Relaxed structures: Bi5SbAs6

In Bi5SbAs6, every Bi atom was replaced by P or Sn. Each began in the structure of Bi5SbAs6, and the atoms and the lattice relaxed within its symmetry.

Sn5SbAs6 (Cm), held on the lattice of Bi5SbAs6, relaxed in PBE:
{"group": "Cm", "cell": {"a": 8.108, "b": 12.563, "c": 7.27, "beta": 109.58}, "sites": [["As", "2a", 0.155, 0.5, 0.6214], ["As", "2a", 0.4851, 0.5, 0.38], ["As", "4b", 0.0044, 0.353, 0.3926], ["As", "4b", 0.1718, 0.1996, 0.6037], ["Sb", "2a", 0.4612, 0, 0.8615], ["Sn", "2a", 0.143, 0, 0.1033], ["Sn", "4b", 0.2142, 0.3593, 0.1655], ["Sn", "4b", 0.4873, 0.299, 0.8552]]}
